Relaxed structures: Mo4Cr

Films of Mo4Cr with (110) faces were cut to different thicknesses. Each has the bulk's composition, and bare surfaces. Indices refer to the conventional cell of the ordered crystal (I4/m). On the cubic axes of the simpler crystal in which Cr and Mo aren't told apart, (110) is of the type {310}. The in-plane lattice was held at the bulk's, and all atoms relaxed.

Mo4Cr (I4/m), relaxed in r2SCAN+rVV10:
{"group": "I4/m", "cell": {"a": 6.907, "c": 3.091}, "sites": [["Cr", "2a", 0, 0, 0], ["Mo", "8h", 0.0998, 0.7041, 0.5]]}

The (110) surface of Mo4Cr (I4/m), 4.9 Å film, relaxed in r2SCAN:
5
Lattice="5.1346 -0.0001 0 -0.9347 2.9539 0 0 0 16.8515" pbc="T T F"
Mo 3.051 2.59 6.869
Mo 1.672 0.529 7.411
Cr -0.467 1.477 8.426
Mo 2.528 2.425 9.441
Mo 1.149 0.364 9.982

The (110) surface of Mo4Cr (I4/m), 4.9 Å film, relaxed in PBEsol:
5
Lattice="5.101 0 0 -0.9286 2.9345 0 0 0 16.8515" pbc="T T F"
Mo 3.05 2.579 6.866
Mo 1.671 0.529 7.411
Cr -0.464 1.467 8.426
Mo 2.502 2.406 9.441
Mo 1.122 0.355 9.985

The (110) surface of Mo4Cr (I4/m), 4.9 Å film, relaxed in r2SCAN+rVV10:
5
Lattice="5.1228 0.0001 0 -0.9325 2.9469 0 0 0 16.8515" pbc="T T F"
Mo 3.055 2.588 6.861
Mo 1.675 0.53 7.408
Cr -0.466 1.473 8.426
Mo 2.516 2.417 9.443
Mo 1.135 0.359 9.99

The (110) surface of Mo4Cr (I4/m), 9.7 Å film, relaxed in r2SCAN:
10
Lattice="5.1346 -0.0001 0 -0.9347 2.9539 0 0 0 21.7149" pbc="T T F"
Mo 3.492 2.73 6.721
Mo 1.805 0.571 7.471
Cr -0.457 1.48 8.413
Mo 2.322 2.36 9.369
Mo 0.908 0.287 10.372
Mo 3.759 1.189 11.343
Mo 1.41 2.071 12.345
Cr 4.19 2.951 13.302
Mo 2.863 0.906 14.244
Mo 0.241 1.701 14.994

The (110) surface of Mo4Cr (I4/m), 9.7 Å film, relaxed in PBEsol:
10
Lattice="5.101 0 0 -0.9286 2.9345 0 0 0 21.7149" pbc="T T F"
Mo 3.383 2.685 6.757
Mo 1.826 0.578 7.472
Cr -0.453 1.471 8.418
Mo 2.312 2.346 9.393
Mo 0.903 0.286 10.354
Mo 3.734 1.182 11.36
Mo 1.396 2.056 12.322
Cr 4.161 2.931 13.297
Mo 2.81 0.889 14.243
Mo 0.325 1.717 14.958

The (110) surface of Mo4Cr (I4/m), 9.7 Å film, relaxed in r2SCAN+rVV10:
10
Lattice="5.1228 0.0001 0 -0.9325 2.9469 0 0 0 21.7149" pbc="T T F"
Mo 3.475 2.721 6.724
Mo 1.797 0.569 7.472
Cr -0.457 1.476 8.422
Mo 2.318 2.355 9.372
Mo 0.906 0.287 10.369
Mo 3.75 1.187 11.346
Mo 1.406 2.066 12.342
Cr 4.181 2.944 13.293
Mo 2.86 0.905 14.243
Mo 0.249 1.7 14.991

The (110) surface of Mo4Cr (I4/m), 14.6 Å film, relaxed in r2SCAN:
15
Lattice="5.1346 -0.0001 0 -0.9347 2.9539 0 0 0 26.5783" pbc="T T F"
Mo 3.583 2.759 6.693
Mo 1.829 0.579 7.463
Cr -0.452 1.482 8.393
Mo 2.331 2.363 9.349
Mo 0.917 0.29 10.356
Mo 3.751 1.187 11.343
Mo 1.379 2.061 12.328
Cr 0 0 13.289
Mo 2.821 0.893 14.25
Mo 0.449 1.767 15.236
Mo 3.283 2.664 16.222
Mo 1.868 0.591 17.23
Cr 4.651 1.472 18.185
Mo 2.371 2.375 19.115
Mo 0.617 0.195 19.885

The (110) surface of Mo4Cr (I4/m), 14.6 Å film, relaxed in PBEsol:
15
Lattice="5.101 0 0 -0.9286 2.9345 0 0 0 26.5783" pbc="T T F"
Mo 3.523 2.729 6.74
Mo 1.831 0.58 7.496
Cr -0.451 1.471 8.416
Mo 2.319 2.348 9.38
Mo 0.911 0.288 10.369
Mo 3.726 1.179 11.359
Mo 1.373 2.049 12.332
Cr 0 0 13.289
Mo 2.8 0.886 14.246
Mo 0.447 1.755 15.219
Mo 3.261 2.646 16.21
Mo 1.853 0.586 17.198
Cr 4.623 1.463 18.162
Mo 2.341 2.355 19.082
Mo 0.649 0.205 19.838

The (110) surface of Mo4Cr (I4/m), 14.6 Å film, relaxed in r2SCAN+rVV10:
15
Lattice="5.1228 0.0001 0 -0.9325 2.9469 0 0 0 26.5783" pbc="T T F"
Mo 3.569 2.75 6.702
Mo 1.823 0.577 7.47
Cr -0.45 1.478 8.406
Mo 2.328 2.358 9.356
Mo 0.915 0.29 10.36
Mo 3.742 1.184 11.348
Mo 1.376 2.056 12.33
Cr 0 0 13.289
Mo 2.814 0.891 14.248
Mo 0.448 1.763 15.23
Mo 3.275 2.657 16.218
Mo 1.862 0.589 17.222
Cr 4.641 1.468 18.172
Mo 2.367 2.37 19.108
Mo 0.621 0.197 19.877
